Relaxed structures: Cr2Pt6B

The outermost plane of Cr on both faces of a (111) film of Cr2Pt6B was replaced by V, Mo or W. The film has 27 atoms in its cell. They relaxed, at the in-plane lattice that an earlier step gave it.

A (111) film of Cr2Pt6B, about 14 Å thick (on the ordered crystal's own axes), spin-polarized, relaxed in PBEsol:
27
Lattice="5.649 0 0 -2.8245 4.8922 0 0 0 24.6022" pbc="T T F"
Pt -1.327 2.495 6.512
Pt 1.327 2.495 6.512
Pt 0 4.794 6.512
Cr 0 0 6.625
B 2.824 1.631 7.613
Cr 0 3.261 8.785
Pt 1.38 0.797 8.896
Pt 4.269 0.797 8.896
Pt 2.824 3.299 8.896
Pt 0 1.582 11.116
Cr 2.824 1.631 11.15
Pt -1.455 4.101 11.116
Pt 1.455 4.101 11.116
B 0 3.261 12.301
Cr 0 0 13.453
Pt 2.824 0.049 13.487
Pt 1.455 2.422 13.487
Pt 4.194 2.422 13.487
Pt 1.445 0.834 15.706
Pt 4.204 0.834 15.706
Pt 2.824 3.224 15.706
Cr 0 3.261 15.818
B 0 0 16.989
Cr 2.824 1.631 17.977
Pt 0 1.729 18.091
Pt -1.327 4.028 18.091
Pt 1.327 4.028 18.091

A (111) film of Cr2Pt6B, about 14 Å thick (on the ordered crystal's own axes), spin-polarized, relaxed in r2SCAN:
27
Lattice="5.649 0 0 -2.8245 4.8922 0 0 0 24.6022" pbc="T T F"
Pt -1.338 2.489 6.391
Pt 1.338 2.489 6.391
Pt 0 4.806 6.391
Cr 0 0 6.484
B 2.824 1.631 7.529
Cr 0 3.261 8.733
Pt 1.383 0.799 8.833
Pt 4.266 0.799 8.833
Pt 2.824 3.295 8.833
Pt 0 1.586 11.091
Cr 2.824 1.631 11.123
Pt -1.451 4.099 11.091
Pt 1.451 4.099 11.091
B 0 3.261 12.301
Cr 0 0 13.479
Pt 2.824 0.045 13.511
Pt 1.451 2.424 13.511
Pt 4.198 2.424 13.511
Pt 1.441 0.832 15.769
Pt 4.208 0.832 15.769
Pt 2.824 3.228 15.769
Cr 0 3.261 15.869
B 0 0 17.073
Cr 2.824 1.631 18.118
Pt 0 1.717 18.211
Pt -1.338 4.034 18.211
Pt 1.338 4.034 18.211

A (111) film of Cr2Pt6B, about 14 Å thick (on the ordered crystal's own axes), with V for the outermost Cr, spin-polarized, relaxed in PBEsol:
27
Lattice="5.649 0 0 -2.8245 4.8922 0 0 0 24.5788" pbc="T T F"
Pt -1.33 2.494 6.473
Pt 1.33 2.494 6.473
Pt 0 4.797 6.473
V 0 0 6.675
B 2.824 1.631 7.584
Cr 0 3.261 8.77
Pt 1.371 0.792 8.86
Pt 4.278 0.792 8.86
Pt 2.824 3.309 8.86
Pt 0 1.583 11.097
Cr 2.824 1.631 11.14
Pt -1.453 4.1 11.097
Pt 1.453 4.1 11.097
B 0 3.261 12.289
Cr 0 0 13.439
Pt 2.824 0.047 13.482
Pt 1.453 2.422 13.482
Pt 4.196 2.422 13.482
Pt 1.453 0.839 15.719
Pt 4.196 0.839 15.719
Pt 2.824 3.214 15.719
Cr 0 3.261 15.809
B 0 0 16.995
V 2.824 1.631 17.904
Pt 0 1.726 18.106
Pt -1.33 4.029 18.106
Pt 1.33 4.029 18.106

A (111) film of Cr2Pt6B, about 14 Å thick (on the ordered crystal's own axes), with V for the outermost Cr, spin-polarized, relaxed in r2SCAN:
27
Lattice="5.649 0 0 -2.8245 4.8922 0 0 0 24.5788" pbc="T T F"
Pt -1.344 2.485 6.349
Pt 1.344 2.485 6.349
Pt 0 4.814 6.349
V 0 0 6.576
B 2.824 1.631 7.502
Cr 0 3.261 8.703
Pt 1.378 0.795 8.802
Pt 4.271 0.795 8.802
Pt 2.824 3.301 8.802
Pt 0 1.588 11.071
Cr 2.824 1.631 11.127
Pt -1.449 4.098 11.071
Pt 1.449 4.098 11.071
B 0 3.261 12.289
Cr 0 0 13.452
Pt 2.824 0.042 13.508
Pt 1.449 2.425 13.508
Pt 4.2 2.425 13.508
Pt 1.447 0.835 15.777
Pt 4.202 0.835 15.777
Pt 2.824 3.221 15.777
Cr 0 3.261 15.876
B 0 0 17.077
V 2.824 1.631 18.003
Pt 0 1.709 18.23
Pt -1.344 4.037 18.23
Pt 1.344 4.037 18.23

A (111) film of Cr2Pt6B, about 14 Å thick (on the ordered crystal's own axes), with Mo for the outermost Cr, spin-polarized, relaxed in PBEsol:
27
Lattice="5.649 0 0 -2.8245 4.8922 0 0 0 24.5788" pbc="T T F"
Pt -1.345 2.485 6.39
Pt 1.345 2.485 6.39
Pt 0 4.814 6.39
Mo 0 0 6.644
B 2.824 1.631 7.55
Cr 0 3.261 8.738
Pt 1.374 0.793 8.841
Pt 4.275 0.793 8.841
Pt 2.824 3.306 8.841
Pt 0 1.587 11.088
Pt -1.45 4.099 11.088
Pt 1.45 4.099 11.088
Cr 2.824 1.631 11.159
B 0 3.261 12.289
Cr 0 0 13.42
Pt 2.824 0.044 13.491
Pt 1.45 2.424 13.491
Pt 4.199 2.424 13.491
Pt 1.451 0.838 15.738
Pt 4.198 0.838 15.738
Pt 2.824 3.217 15.738
Cr 0 3.261 15.841
B 0 0 17.029
Mo 2.824 1.631 17.935
Pt 0 1.709 18.188
Pt -1.345 4.038 18.188
Pt 1.345 4.038 18.188

A (111) film of Cr2Pt6B, about 14 Å thick (on the ordered crystal's own axes), with Mo for the outermost Cr, spin-polarized, relaxed in r2SCAN:
27
Lattice="5.649 0 0 -2.8245 4.8922 0 0 0 24.5788" pbc="T T F"
Pt -1.354 2.48 6.277
Pt 1.354 2.48 6.277
Pt 0 4.825 6.277
Mo 0 0 6.56
B 2.824 1.631 7.47
Cr 0 3.261 8.681
Pt 1.379 0.796 8.787
Pt 4.27 0.796 8.787
Pt 2.824 3.3 8.787
Pt 0 1.59 11.067
Cr 2.824 1.631 11.131
Pt -1.447 4.097 11.067
Pt 1.447 4.097 11.067
B 0 3.261 12.289
Cr 0 0 13.448
Pt 2.824 0.04 13.512
Pt 1.447 2.426 13.512
Pt 4.202 2.426 13.512
Pt 1.445 0.834 15.792
Pt 4.204 0.834 15.792
Pt 2.824 3.223 15.792
Cr 0 3.261 15.898
B 0 0 17.109
Mo 2.824 1.631 18.019
Pt 0 1.698 18.301
Pt -1.354 4.043 18.301
Pt 1.354 4.043 18.301

A (111) film of Cr2Pt6B, about 14 Å thick (on the ordered crystal's own axes), with W for the outermost Cr, spin-polarized, relaxed in PBEsol:
27
Lattice="5.649 0 0 -2.8245 4.8922 0 0 0 24.5788" pbc="T T F"
Pt -1.351 2.481 6.333
Pt 1.351 2.481 6.333
Pt 0 4.822 6.333
W 0 0 6.69
B 2.824 1.631 7.52
Cr 0 3.261 8.721
Pt 1.377 0.795 8.827
Pt 4.272 0.795 8.827
Pt 2.824 3.302 8.827
Pt 0 1.59 11.081
Pt -1.448 4.097 11.081
Pt 1.448 4.097 11.081
Cr 2.824 1.631 11.176
B 0 3.261 12.289
Cr 0 0 13.403
Pt 2.824 0.041 13.498
Pt 1.448 2.425 13.498
Pt 4.201 2.425 13.498
Pt 1.447 0.835 15.752
Pt 4.202 0.835 15.752
Pt 2.824 3.221 15.752
Cr 0 3.261 15.858
B 0 0 17.059
W 2.824 1.631 17.889
Pt 0 1.701 18.246
Pt -1.351 4.042 18.246
Pt 1.351 4.042 18.246

A (111) film of Cr2Pt6B, about 14 Å thick (on the ordered crystal's own axes), with W for the outermost Cr, spin-polarized, relaxed in r2SCAN:
27
Lattice="5.649 0 0 -2.8245 4.8922 0 0 0 24.5788" pbc="T T F"
Pt -1.361 2.476 6.191
Pt 1.361 2.476 6.191
Pt 0 4.833 6.191
W 0 0 6.654
B 2.824 1.631 7.417
Cr 0 3.261 8.652
Pt 1.385 0.799 8.764
Pt 4.264 0.799 8.764
Pt 2.824 3.293 8.764
Pt 0 1.595 11.055
Pt -1.444 4.095 11.055
Pt 1.444 4.095 11.055
Cr 2.824 1.631 11.165
B 0 3.261 12.289
Cr 0 0 13.414
Pt 2.824 0.036 13.524
Pt 1.444 2.428 13.524
Pt 4.205 2.428 13.524
Pt 1.44 0.831 15.815
Pt 4.209 0.831 15.815
Pt 2.824 3.229 15.815
Cr 0 3.261 15.927
B 0 0 17.162
W 2.824 1.631 17.925
Pt 0 1.69 18.388
Pt -1.361 4.047 18.388
Pt 1.361 4.047 18.388
